Relaxed structures: SiO2

Biaxial strain was applied to SiO2 in the (001) plane. Positive strain is tensile. The atoms and the rest of the lattice relaxed, so that the only stress is the imposed one.

SiO2 (I-42d), relaxed in rSCAN (VASP):
{"group": "I-42d", "cell": {"a": 4.943, "c": 7.305}, "sites": [["O", "8d", 0.0971, 0.25, 0.125], ["Si", "4a", 0, 0, 0]]}

SiO2 (I-42d), -1% biaxial strain in the (001) plane, relaxed in PBEsol (VASP):
{"group": "I-42d", "cell": {"a": 4.952, "c": 7.379}, "sites": [["O", "8d", 0.0997, 0.25, 0.125], ["Si", "4a", 0, 0, 0]]}

SiO2 (I-42d), -1% biaxial strain in the (001) plane, relaxed in rSCAN (VASP):
{"group": "I-42d", "cell": {"a": 4.893, "c": 7.334}, "sites": [["O", "8d", 0.1032, 0.25, 0.125], ["Si", "4a", 0, 0, 0]]}

SiO2 (I-42d), -1% biaxial strain in the (001) plane, relaxed in LDA (SIESTA):
{"group": "I-42d", "cell": {"a": 4.586, "c": 7.334}, "sites": [["O", "8d", 0.1496, 0.25, 0.125], ["Si", "4a", 0, 0, 0]]}

SiO2 (I-42d), +1% biaxial strain in the (001) plane, relaxed in PBEsol (VASP):
{"group": "I-42d", "cell": {"a": 5.052, "c": 7.326}, "sites": [["O", "8d", 0.0866, 0.25, 0.125], ["Si", "4a", 0, 0, 0]]}

SiO2 (I-42d), +1% biaxial strain in the (001) plane, relaxed in rSCAN (VASP):
{"group": "I-42d", "cell": {"a": 4.992, "c": 7.283}, "sites": [["O", "8d", 0.0905, 0.25, 0.125], ["Si", "4a", 0, 0, 0]]}

SiO2 (I-42d), +1% biaxial strain in the (001) plane, relaxed in LDA (SIESTA):
{"group": "I-42d", "cell": {"a": 4.679, "c": 7.247}, "sites": [["O", "8d", 0.1413, 0.25, 0.125], ["Si", "4a", 0, 0, 0]]}

SiO2 (I-42d), +2% biaxial strain in the (001) plane, relaxed in PBEsol (VASP):
{"group": "I-42d", "cell": {"a": 5.102, "c": 7.306}, "sites": [["O", "8d", 0.079, 0.25, 0.125], ["Si", "4a", 0, 0, 0]]}

SiO2 (I-42d), +2% biaxial strain in the (001) plane, relaxed in rSCAN (VASP):
{"group": "I-42d", "cell": {"a": 5.041, "c": 7.26}, "sites": [["O", "8d", 0.0836, 0.25, 0.125], ["Si", "4a", 0, 0, 0]]}

SiO2 (I-42d), +2% biaxial strain in the (001) plane, relaxed in LDA (SIESTA):
{"group": "I-42d", "cell": {"a": 4.725, "c": 7.206}, "sites": [["O", "8d", 0.137, 0.25, 0.125], ["Si", "4a", 0, 0, 0]]}

SiO2 (I-42d), +2% biaxial strain in the (001) plane, other dimensions held, relaxed in PBEsol (VASP):
{"group": "I-42d", "cell": {"a": 5.102, "c": 7.353}, "sites": [["O", "8d", 0.0767, 0.25, 0.125], ["Si", "4a", 0, 0, 0]]}

SiO2 (I-42d), +2% biaxial strain in the (001) plane, other dimensions held, relaxed in rSCAN (VASP):
{"group": "I-42d", "cell": {"a": 5.041, "c": 7.306}, "sites": [["O", "8d", 0.0813, 0.25, 0.125], ["Si", "4a", 0, 0, 0]]}

SiO2 (I-42d), +2% biaxial strain in the (001) plane, other dimensions held, relaxed in LDA (SIESTA):
{"group": "I-42d", "cell": {"a": 4.725, "c": 7.287}, "sites": [["O", "8d", 0.1344, 0.25, 0.125], ["Si", "4a", 0, 0, 0]]}
